Relaxed structures: NiTe

Films of NiTe with (11-20) faces were cut to different thicknesses. Each has the bulk's composition, and bare surfaces. The in-plane lattice was held at the bulk's, and all atoms relaxed.

The (11-20) surface of NiTe (P63/mmc), 4.0 Å film, relaxed in PBEsol (VASP):
8
Lattice="5.1801 0 0 0 6.88 0 0 0 14.9861" pbc="T T F"
Te 3.885 1.721 6.246
Te 1.295 5.159 6.246
Ni 0 0 7.492
Ni 2.59 0 7.492
Ni 0 3.44 7.494
Ni 2.59 3.44 7.494
Te 1.295 1.719 8.74
Te 3.885 5.161 8.74
